Relaxed structures: Zr4AgGa

In Zr4AgGa, a fraction x of the Ag atoms was replaced by Au. Every composition used one cell of 12 atoms with 2 of these sites, and the atoms and the lattice relaxed.

Zr4AgGa (I422), relaxed in r2SCAN (our DFT code) (doubtful: the k-mesh, or the interpolation on it, may be too coarse):
{"group": "I422", "cell": {"a": 6.889, "c": 5.256}, "sites": [["Ag", "2a", 0, 0, 0], ["Ga", "2b", 0, 0, 0.5], ["Zr", "8j", 0.152, 0.348, 0.25]]}

Zr4AgGa (I422), relaxed in PBEsol (our DFT code) (doubtful: the k-mesh, or the interpolation on it, may be too coarse):
{"group": "I422", "cell": {"a": 6.839, "c": 5.156}, "sites": [["Ag", "2a", 0, 0, 0], ["Ga", "2b", 0, 0, 0.5], ["Zr", "8j", 0.152, 0.348, 0.25]]}

Zr4AgGa (I422), relaxed in r2SCAN+SOC (our DFT code) (doubtful: the k-mesh, or the interpolation on it, may be too coarse):
{"group": "I422", "cell": {"a": 6.888, "c": 5.258}, "sites": [["Ag", "2a", 0, 0, 0], ["Ga", "2b", 0, 0, 0.5], ["Zr", "8j", 0.1521, 0.3479, 0.25]]}

Zr4AgGa (I422), relaxed in HSE06 (our DFT code):
{"group": "I422", "cell": {"a": 7.034, "c": 5.05}, "sites": [["Ag", "2a", 0, 0, 0], ["Ga", "2b", 0, 0, 0.5], ["Zr", "8j", 0.15, 0.35, 0.25]]}

Zr8AgAuGa2 (P422), relaxed in PBEsol (our DFT code) (doubtful: the k-mesh, or the interpolation on it, may be too coarse):
{"group": "P422", "cell": {"a": 6.782, "c": 5.25}, "sites": [["Ag", "1d", 0.5, 0.5, 0.5], ["Au", "1a", 0, 0, 0], ["Ga", "1b", 0, 0, 0.5], ["Ga", "1c", 0.5, 0.5, 0], ["Zr", "8p", 0.1519, 0.3464, 0.2496]]}

Zr8AgAuGa2 (P422), relaxed in SG4 (VASP) (doubtful: the k-mesh, or the interpolation on it, may be too coarse):
{"group": "P422", "cell": {"a": 6.791, "c": 5.256}, "sites": [["Ag", "1d", 0.5, 0.5, 0.5], ["Au", "1a", 0, 0, 0], ["Ga", "1b", 0, 0, 0.5], ["Ga", "1c", 0.5, 0.5, 0], ["Zr", "8p", 0.152, 0.346, 0.2494]]}

Zr8AgAuGa2 (P422), relaxed in r2SCAN+SOC (our DFT code) (doubtful: the k-mesh, or the interpolation on it, may be too coarse):
{"group": "P422", "cell": {"a": 6.826, "c": 5.349}, "sites": [["Ag", "1d", 0.5, 0.5, 0.5], ["Au", "1a", 0, 0, 0], ["Ga", "1b", 0, 0, 0.5], ["Ga", "1c", 0.5, 0.5, 0], ["Zr", "8p", 0.1518, 0.3454, 0.249]]}

Zr8AgAuGa2 (P422), relaxed in HSE06 (our DFT code):
{"group": "P422", "cell": {"a": 6.86, "c": 5.304}, "sites": [["Ag", "1d", 0.5, 0.5, 0.5], ["Au", "1a", 0, 0, 0], ["Ga", "1b", 0, 0, 0.5], ["Ga", "1c", 0.5, 0.5, 0], ["Zr", "8p", 0.1504, 0.3461, 0.2476]]}

Zr4AuGa (I422), relaxed in r2SCAN (our DFT code):
{"group": "I422", "cell": {"a": 6.792, "c": 5.402}, "sites": [["Au", "2a", 0, 0, 0], ["Ga", "2b", 0, 0, 0.5], ["Zr", "8j", 0.1538, 0.3462, 0.25]]}

Zr4AuGa (I422), relaxed in PBEsol (our DFT code):
{"group": "I422", "cell": {"a": 6.74, "c": 5.314}, "sites": [["Au", "2a", 0, 0, 0], ["Ga", "2b", 0, 0, 0.5], ["Zr", "8j", 0.1535, 0.3465, 0.25]]}

Zr4AuGa (I422), relaxed in SG4 (VASP):
{"group": "I422", "cell": {"a": 6.749, "c": 5.317}, "sites": [["Au", "2a", 0, 0, 0], ["Ga", "2b", 0, 0, 0.5], ["Zr", "8j", 0.1538, 0.3462, 0.25]]}

Zr4AuGa (I422), relaxed in HSE06 (our DFT code):
{"group": "I422", "cell": {"a": 6.804, "c": 5.377}, "sites": [["Au", "2a", 0, 0, 0], ["Ga", "2b", 0, 0, 0.5], ["Zr", "8j", 0.1533, 0.3467, 0.25]]}
